Pt3Ni2Cu (P4/mmm)

This crystal was modelled from Pt3Ni2Au (P4/mmm) by replacing Au by Cu.

How was it computed?
The geometry is from PBEsol (our DFT code, 420 eV cutoff) under symmetry constraints. Single-point runs followed with PBEsol+SOC (VASP). Values from the machine-learned potential PET-OMat-S follow a separate relaxation.

Computing times, on virtual CPUs of a shared AMD EPYC server
Method | k-points | One run
PBEsol (our DFT code) | 13×13×3 | 49 s on 1 CPU
PBEsol+SOC (VASP) | 13×13×3 | not given
r2SCAN (our DFT code) | 13×13×3 | 66 s on 1 CPU
MS0 (VASP) | 13×13×3 | not given
PET-OMat-S | n/a | under 1 s on 1 CPU
PBEsol+DMFT (w2dynamics) | 18×18×4 | not given
One run is the wall time to compute the 6-atom cell from scratch, at fixed geometry with those k-points, plus any analysis of its bands, orbitals and charges, which differs between methods. DMFT's k-points and times are for primitive cells, which can have fewer atoms, and one run covers its bands and all the iterations of its loop.

Bulk Pt3Ni2Cu was computed with parallel spins. At its relaxed geometry under PBEsol, one antiparallel start ends within 15 meV per magnetic atom, so the true order is left open.

Where are the atoms?
The crystal is tetragonal (P4/mmm). Its primitive cell in JSON:
{"lattice_angstrom": [[2.6985, 0.0, 0.0], [0.0, 2.6985, 0.0], [0.0, 0.0, 10.6999]], "species": ["Ni", "Ni", "Pt", "Pt", "Pt", "Cu"], "fractional": [[0.0, 0.0, 0.1652], [0.0, 0.0, 0.8348], [0.5, 0.5, 0.0], [0.5, 0.5, 0.3294], [0.5, 0.5, 0.6706], [0.0, 0.0, 0.5]]}

What is known of its stability?
At 0 K, PBEsol finds no imaginary vibration at the zone centre, though r2SCAN in our DFT code finds a vibration that is very soft or unstable.

What does the calculation predict?
Property | PBEsol | PBEsol+SOC | PET-OMat-S
Formation energy (eV/atom) | −0.096 | n/a | −0.109
Spin moment per atom (μB) | 0.36 | 0.30 | n/a
Volume per atom (Å³) | 12.99 | n/a | 13.49
Bulk modulus (GPa) | 243 | n/a | 202

It has no band gap in PBEsol, and the states at the Fermi level are mainly Ni d and Pt d. Dynamical mean-field theory (PBEsol+DMFT in w2dynamics; U = 8.5 eV and J = 0.93 eV on Ni d) describes the paramagnet at 600 K. Such results depend on U and J. The paramagnet is a Fermi liquid. It has a mass enhancement of 1.5 and no large unscreened d moment.